Ti10FeSb5 (I422)

The starting structure is Materials Project mp-1217288.

VASP relaxed the atoms and the lattice in PBE, with PBE PAW potentials (Ti_pv, Fe_pv, Sb), a 520 eV cutoff, Gaussian smearing of 0.1 eV and 6×6×6 k-points along the computed cell's own vectors. The spins are collinear and spin–orbit coupling is left out, so no moment has an orbital part. An atom's moment is the part within a sphere round it, so the atoms' moments needn't add up to the cell's. In a test, such moments on V to Ni lay typically 0.2 to 0.4 μB from measured ordered moments.

Computing times, on virtual CPUs of a shared Intel Xeon server
Method | k-points | Work | Runs | Total CPU time
PBE (VASP) | 6×6×6 | 1 cell of 16 atoms, relaxed | 2 | 76 min
A total includes any relaxation, mostly from another method's geometry, and further runs for band edges, spin states, other properties or references, whose cells and meshes can differ.

The PBE formation energy is against the pure elements, each relaxed by the same method, and has no fitted corrections. In a test on known compounds, such values lay typically 0.05 eV per atom from measured enthalpies, and over 0.18 in one case of ten. It doesn't show whether the crystal is stable against other compounds.

The crystal is tetragonal (I422). Its 16-atom cell in JSON:
{"lattice_angstrom": [[-5.2504, 5.2504, 2.6159], [5.2504, -5.2504, 2.6159], [5.2504, 5.2504, -2.6159]], "species": ["Ti", "Ti", "Ti", "Ti", "Ti", "Ti", "Ti", "Ti", "Ti", "Ti", "Fe", "Sb", "Sb", "Sb", "Sb", "Sb"], "fractional": [[0.3366, 0.4786, 0.2917], [0.1869, 0.0449, 0.7083], [0.8131, 0.5214, 0.858], [0.6634, 0.9551, 0.142], [0.0449, 0.3366, 0.858], [0.4786, 0.1869, 0.142], [0.9551, 0.8131, 0.2917], [0.5214, 0.6634, 0.7083], [0.0, 0.5, 0.5], [0.5, 0.0, 0.5], [0.5, 0.5, 0.0], [0.4137, 0.9137, 0.8273], [0.0863, 0.5863, 0.1727], [0.9137, 0.0863, 0.5], [0.5863, 0.4137, 0.5], [0.0, 0.0, 0.0]]}

Spin moments in μB, in the same order of atoms:
PBE: −0.04 −0.04 −0.04 −0.04 −0.04 −0.04 −0.04 −0.04 −0.01 −0.01 1.51 0.00 0.00 0.00 0.00 0.00

Net spin moment of the 16-atom cell: PBE gives 1.05 μB
Formation energy: PBE gives −0.472 eV/atom
Volume: PBE gives 18.03 Å³ per atom

In PBE the state given has parallel spins, and no gap or one of under 0.1 eV. Its spins started with sizes of 3 μB on Fe. The crystal was relaxed from a start with parallel spins. No other order was tried, so the true one is left open. The relaxation kept the symmetry of the atoms and their starting spins. Any distortions of under 0.02 Å were then averaged out.